Relaxed structures: TbTe

In TbTe, a fraction x of the Tb atoms was replaced by La. Every composition used one cell of 8 atoms with 4 of these sites, and the atoms and the lattice relaxed.

LaTe (Fm-3m), relaxed in LAK (VASP):
{"group": "Fm-3m", "cell": {"a": 6.6}, "sites": [["La", "4a", 0, 0, 0], ["Te", "4b", 0, 0, 0.5]]}
